Relaxed structures: MgTi3N

In MgTi3N, every Ti atom was replaced by V, Zr or Hf. Each began in the structure of MgTi3N, and the atoms and the lattice relaxed within its symmetry.

MgTi3N (Pm-3m), relaxed in N12 (VASP):
{"group": "Pm-3m", "cell": {"a": 4.144}, "sites": [["Mg", "1a", 0, 0, 0], ["N", "1b", 0.5, 0.5, 0.5], ["Ti", "3c", 0, 0.5, 0.5]]}

MgTi3N (Pm-3m), relaxed in r2SCAN+SOC (our DFT code):
{"group": "Pm-3m", "cell": {"a": 4.178}, "sites": [["Mg", "1a", 0, 0, 0], ["N", "1b", 0.5, 0.5, 0.5], ["Ti", "3c", 0, 0.5, 0.5]]}

MgTi3N (Pm-3m), relaxed in vdW-DF (SIESTA):
{"group": "Pm-3m", "cell": {"a": 4.239}, "sites": [["Mg", "1a", 0, 0, 0], ["N", "1b", 0.5, 0.5, 0.5], ["Ti", "3c", 0, 0.5, 0.5]]}

MgV3N (Pm-3m), unstable to distortion according to a learned potential, relaxed in PBEsol (our DFT code):
{"group": "Pm-3m", "cell": {"a": 3.958}, "sites": [["Mg", "1a", 0, 0, 0], ["N", "1b", 0.5, 0.5, 0.5], ["V", "3c", 0, 0.5, 0.5]]}

MgV3N (Pm-3m), unstable to distortion according to a learned potential, relaxed in N12 (VASP):
{"group": "Pm-3m", "cell": {"a": 3.956}, "sites": [["Mg", "1a", 0, 0, 0], ["N", "1b", 0.5, 0.5, 0.5], ["V", "3c", 0, 0.5, 0.5]]}

MgV3N (Pm-3m), unstable to distortion according to a learned potential, relaxed in r2SCAN+SOC (our DFT code):
{"group": "Pm-3m", "cell": {"a": 3.98}, "sites": [["Mg", "1a", 0, 0, 0], ["N", "1b", 0.5, 0.5, 0.5], ["V", "3c", 0, 0.5, 0.5]]}

MgV3N (Pm-3m), unstable to distortion according to a learned potential, relaxed in vdW-DF (SIESTA):
{"group": "Pm-3m", "cell": {"a": 4.051}, "sites": [["Mg", "1a", 0, 0, 0], ["N", "1b", 0.5, 0.5, 0.5], ["V", "3c", 0, 0.5, 0.5]]}

MgZr3N (Pm-3m), relaxed in N12 (VASP):
{"group": "Pm-3m", "cell": {"a": 4.477}, "sites": [["Mg", "1a", 0, 0, 0], ["N", "1b", 0.5, 0.5, 0.5], ["Zr", "3c", 0, 0.5, 0.5]]}

MgZr3N (Pm-3m), relaxed in vdW-DF (SIESTA):
{"group": "Pm-3m", "cell": {"a": 4.574}, "sites": [["Mg", "1a", 0, 0, 0], ["N", "1b", 0.5, 0.5, 0.5], ["Zr", "3c", 0, 0.5, 0.5]]}

MgHf3N (Pm-3m), relaxed in r2SCAN (our DFT code):
{"group": "Pm-3m", "cell": {"a": 4.452}, "sites": [["Hf", "3c", 0, 0.5, 0.5], ["Mg", "1a", 0, 0, 0], ["N", "1b", 0.5, 0.5, 0.5]]}

MgHf3N (Pm-3m), relaxed in N12 (VASP):
{"group": "Pm-3m", "cell": {"a": 4.406}, "sites": [["Hf", "3c", 0, 0.5, 0.5], ["Mg", "1a", 0, 0, 0], ["N", "1b", 0.5, 0.5, 0.5]]}

MgHf3N (Pm-3m), relaxed in r2SCAN+SOC (our DFT code):
{"group": "Pm-3m", "cell": {"a": 4.449}, "sites": [["Hf", "3c", 0, 0.5, 0.5], ["Mg", "1a", 0, 0, 0], ["N", "1b", 0.5, 0.5, 0.5]]}

MgHf3N (Pm-3m), relaxed in vdW-DF (SIESTA):
{"group": "Pm-3m", "cell": {"a": 4.506}, "sites": [["Hf", "3c", 0, 0.5, 0.5], ["Mg", "1a", 0, 0, 0], ["N", "1b", 0.5, 0.5, 0.5]]}

MgZr3N (Pm-3m), held on the lattice of MgTi3N, relaxed in r2SCAN (our DFT code):
{"group": "Pm-3m", "cell": {"a": 4.178}, "sites": [["Mg", "1a", 0, 0, 0], ["N", "1b", 0.5, 0.5, 0.5], ["Zr", "3c", 0, 0.5, 0.5]]}

MgZr3N (Pm-3m), held on the lattice of MgTi3N, relaxed in PBEsol (our DFT code):
{"group": "Pm-3m", "cell": {"a": 4.15}, "sites": [["Mg", "1a", 0, 0, 0], ["N", "1b", 0.5, 0.5, 0.5], ["Zr", "3c", 0, 0.5, 0.5]]}

MgZr3N (Pm-3m), held on the lattice of MgTi3N, relaxed in N12 (VASP):
{"group": "Pm-3m", "cell": {"a": 4.144}, "sites": [["Mg", "1a", 0, 0, 0], ["N", "1b", 0.5, 0.5, 0.5], ["Zr", "3c", 0, 0.5, 0.5]]}

MgZr3N (Pm-3m), held on the lattice of MgTi3N, relaxed in r2SCAN+SOC (our DFT code):
{"group": "Pm-3m", "cell": {"a": 4.178}, "sites": [["Mg", "1a", 0, 0, 0], ["N", "1b", 0.5, 0.5, 0.5], ["Zr", "3c", 0, 0.5, 0.5]]}

MgZr3N (Pm-3m), held on the lattice of MgTi3N, relaxed in vdW-DF (SIESTA):
{"group": "Pm-3m", "cell": {"a": 4.239}, "sites": [["Mg", "1a", 0, 0, 0], ["N", "1b", 0.5, 0.5, 0.5], ["Zr", "3c", 0, 0.5, 0.5]]}
